Relaxed structures: BaMgPb

In BaMgPb, a fraction x of the Pb atoms was replaced by Ge. Every composition used one cell of 12 atoms with 4 of these sites, and the atoms and the lattice relaxed.

BaMgPb (P4/nmm), relaxed in LDA (VASP):
{"group": "P4/nmm", "origin": 2, "cell": {"a": 4.895, "c": 8.039}, "sites": [["Ba", "2c", 0.25, 0.25, 0.6705], ["Mg", "2a", 0.25, 0.75, 0], ["Pb", "2c", 0.25, 0.25, 0.2205]]}

BaMgPb (P4/nmm), relaxed in HSE12 (our DFT code):
{"group": "P4/nmm", "origin": 2, "cell": {"a": 4.982, "c": 8.244}, "sites": [["Ba", "2c", 0.25, 0.25, 0.6724], ["Mg", "2a", 0.25, 0.75, 0], ["Pb", "2c", 0.25, 0.25, 0.2157]]}

BaMgPb (P4/nmm), relaxed in optB88-vdW (SIESTA):
{"group": "P4/nmm", "origin": 2, "cell": {"a": 4.973, "c": 8.274}, "sites": [["Ba", "2c", 0.25, 0.25, 0.6695], ["Mg", "2a", 0.25, 0.75, 0], ["Pb", "2c", 0.25, 0.25, 0.2216]]}

Ba4Mg4Pb3Ge (I4mm), relaxed in PBEsol (our DFT code):
{"group": "I4mm", "cell": {"a": 6.882, "c": 16.11}, "sites": [["Ba", "2a", 0, 0, 0.4168], ["Ba", "2a", 0, 0, 0.9174], ["Ba", "4b", 0, 0.5, 0.0853], ["Ge", "2a", 0, 0, 0.1459], ["Mg", "8c", 0.2417, 0.2417, 0.2475], ["Pb", "2a", 0, 0, 0.6412], ["Pb", "4b", 0, 0.5, 0.3591]]}

Ba4Mg4Pb3Ge (I4mm), relaxed in HSE06 (our DFT code):
{"group": "I4mm", "cell": {"a": 6.952, "c": 16.352}, "sites": [["Ba", "2a", 0, 0, 0.416], ["Ba", "2a", 0, 0, 0.9153], ["Ba", "4b", 0, 0.5, 0.0862], ["Ge", "2a", 0, 0, 0.1478], ["Mg", "8c", 0.2416, 0.2416, 0.2477], ["Pb", "2a", 0, 0, 0.6425], ["Pb", "4b", 0, 0.5, 0.3575]]}

Ba2Mg2PbGe (Imma), relaxed in PBEsol (our DFT code):
{"group": "Imma", "cell": {"a": 6.767, "b": 6.796, "c": 15.936}, "sites": [["Ba", "4e", 0, 0.25, 0.0835], ["Ba", "4e", 0, 0.25, 0.5826], ["Ge", "4e", 0, 0.25, 0.3537], ["Mg", "8g", 0.25, 0.0148, 0.25], ["Pb", "4e", 0, 0.25, 0.8587]]}

Ba2Mg2PbGe (Imma), relaxed in LDA (VASP):
{"group": "Imma", "cell": {"a": 6.701, "b": 6.733, "c": 15.742}, "sites": [["Ba", "4e", 0, 0.25, 0.0816], ["Ba", "4e", 0, 0.25, 0.5831], ["Ge", "4e", 0, 0.25, 0.8539], ["Mg", "8g", 0.25, 0.0155, 0.75], ["Pb", "4e", 0, 0.25, 0.3591]]}

Ba2Mg2PbGe (Imma), relaxed in HSE12 (our DFT code):
{"group": "Imma", "cell": {"a": 6.834, "b": 6.859, "c": 16.169}, "sites": [["Ba", "4e", 0, 0.25, 0.4155], ["Ba", "4e", 0, 0.25, 0.9152], ["Ge", "4e", 0, 0.25, 0.1483], ["Mg", "8g", 0.25, 0.0148, 0.25], ["Pb", "4e", 0, 0.25, 0.6427]]}

Ba2Mg2PbGe (Imma), relaxed in HSE06 (our DFT code):
{"group": "Imma", "cell": {"a": 6.839, "b": 6.864, "c": 16.187}, "sites": [["Ba", "4e", 0, 0.25, 0.0844], ["Ba", "4e", 0, 0.25, 0.5847], ["Ge", "4e", 0, 0.25, 0.3518], ["Mg", "8g", 0.25, 0.0149, 0.25], ["Pb", "4e", 0, 0.25, 0.8574]]}

Ba2Mg2PbGe (Imma), relaxed in optB88-vdW (SIESTA):
{"group": "Imma", "cell": {"a": 6.827, "b": 6.86, "c": 16.203}, "sites": [["Ba", "4e", 0, 0.25, 0.4168], ["Ba", "4e", 0, 0.25, 0.9179], ["Ge", "4e", 0, 0.25, 0.1455], ["Mg", "8g", 0.25, 0.0144, 0.25], ["Pb", "4e", 0, 0.25, 0.6406]]}

Ba4Mg4PbGe3 (I4mm), relaxed in PBEsol (our DFT code):
{"group": "I4mm", "cell": {"a": 6.661, "c": 15.774}, "sites": [["Ba", "2a", 0, 0, 0.4166], ["Ba", "2a", 0, 0, 0.9174], ["Ba", "4b", 0, 0.5, 0.0798], ["Ge", "2a", 0, 0, 0.1462], ["Ge", "4b", 0, 0.5, 0.3547], ["Mg", "8c", 0.2432, 0.2432, 0.2523], ["Pb", "2a", 0, 0, 0.6415]]}

Ba4Mg4PbGe3 (I4mm), relaxed in HSE06 (our DFT code):
{"group": "I4mm", "cell": {"a": 6.735, "c": 16.022}, "sites": [["Ba", "2a", 0, 0, 0.4154], ["Ba", "2a", 0, 0, 0.9151], ["Ba", "4b", 0, 0.5, 0.0819], ["Ge", "2a", 0, 0, 0.1482], ["Ge", "4b", 0, 0.5, 0.3531], ["Mg", "8c", 0.2431, 0.2431, 0.2521], ["Pb", "2a", 0, 0, 0.6429]]}

BaMgGe (P4/nmm), relaxed in r2SCAN (our DFT code):
{"group": "P4/nmm", "origin": 2, "cell": {"a": 4.675, "c": 7.894}, "sites": [["Ba", "2c", 0.25, 0.25, 0.662], ["Ge", "2c", 0.25, 0.25, 0.205], ["Mg", "2a", 0.25, 0.75, 0]]}

BaMgGe (P4/nmm), relaxed in PBEsol (our DFT code):
{"group": "P4/nmm", "origin": 2, "cell": {"a": 4.624, "c": 7.793}, "sites": [["Ba", "2c", 0.25, 0.25, 0.6602], ["Ge", "2c", 0.25, 0.25, 0.2094], ["Mg", "2a", 0.25, 0.75, 0]]}

BaMgGe (P4/nmm), relaxed in LDA (VASP):
{"group": "P4/nmm", "origin": 2, "cell": {"a": 4.574, "c": 7.699}, "sites": [["Ba", "2c", 0.25, 0.25, 0.6579], ["Ge", "2c", 0.25, 0.25, 0.2094], ["Mg", "2a", 0.25, 0.75, 0]]}

BaMgGe (P4/nmm), relaxed in HSE12 (our DFT code):
{"group": "P4/nmm", "origin": 2, "cell": {"a": 4.677, "c": 7.909}, "sites": [["Ba", "2c", 0.25, 0.25, 0.6651], ["Ge", "2c", 0.25, 0.25, 0.2059], ["Mg", "2a", 0.25, 0.75, 0]]}

BaMgGe (P4/nmm), relaxed in HSE06 (our DFT code):
{"group": "P4/nmm", "origin": 2, "cell": {"a": 4.679, "c": 7.919}, "sites": [["Ba", "2c", 0.25, 0.25, 0.6648], ["Ge", "2c", 0.25, 0.25, 0.2061], ["Mg", "2a", 0.25, 0.75, 0]]}

BaMgGe (P4/nmm), relaxed in optB88-vdW (SIESTA):
{"group": "P4/nmm", "origin": 2, "cell": {"a": 4.677, "c": 7.936}, "sites": [["Ba", "2c", 0.25, 0.25, 0.6609], ["Ge", "2c", 0.25, 0.25, 0.2097], ["Mg", "2a", 0.25, 0.75, 0]]}
